Sc2Rh4ZnAl (P4/mmm)

This crystal was built from Sc2Rh4InAl (P4/mmm) by replacing In by Tl, then replacing Tl by Zn.

Method
The geometry is from r2SCAN (our DFT code, 500 eV cutoff) under symmetry constraints. Values from the hybrid HSE06 (our DFT code), PBEsol (our DFT code) and the machine-learned potential MACE-MPA-0 follow a separate relaxation.

Computing times, on virtual CPUs of a shared AMD EPYC server
Method | k-points | One run
r2SCAN (our DFT code) | 8×8×6 | 58 s on 1 CPU
PBEsol (our DFT code) | 8×8×6 | 53 s on 1 CPU
rSCAN (VASP) | 8×8×6 | not given
HSE06 (our DFT code) | 7×7×5 | 1.8 min on 4 CPUs
MACE-MPA-0 | n/a | under 1 s on 1 CPU
One run is the wall time to compute the 8-atom cell from scratch, at fixed geometry with those k-points, plus any analysis of its bands, orbitals and charges, which differs between methods.

HSE06 tends to make a metal's bands too wide and its moments too large, so a GGA is often nearer to measurement. The density of states is a broadened average over interpolated bands, and can be 20% or more from the value at the Fermi level itself.

Structure
The crystal is tetragonal, P4/mmm (No. 123), with a = 4.371 Å, c = 6.191 Å. Its sites are Al 1c (1/2, 1/2, 0); Sc 1a (0, 0, 0), 1d (1/2, 1/2, 1/2); Rh 4i (0, 1/2, 0.246); Zn 1b (0, 0, 1/2).

Properties
Formation energy (eV/atom): r2SCAN gives −1.012, HSE06 gives −1.189, PBEsol gives −0.930, MACE-MPA-0 gives −0.942
Volume per atom (Å³): r2SCAN gives 14.78, HSE06 gives 14.76, PBEsol gives 14.54, MACE-MPA-0 gives 15.15
Bulk modulus (GPa): r2SCAN gives 173, PBEsol gives 177, MACE-MPA-0 gives 164
Density of states at E_F (states/eV per atom): r2SCAN gives 0.31, HSE06 gives 0.25, PBEsol gives 0.33
Shear modulus (GPa): r2SCAN gives 80, PBEsol gives 81, MACE-MPA-0 gives 74
Debye temperature from elasticity (K): r2SCAN gives 421, PBEsol gives 422, MACE-MPA-0 gives 407
Highest phonon at Γ (cm⁻¹): HSE06 gives 358, PBEsol gives 348, MACE-MPA-0 gives 317

It has no band gap in r2SCAN, and the states at the Fermi level are mainly Rh d and Sc d. It has none in HSE06 either.

Stability
At 0 K, PBEsol finds no imaginary vibration at the zone centre.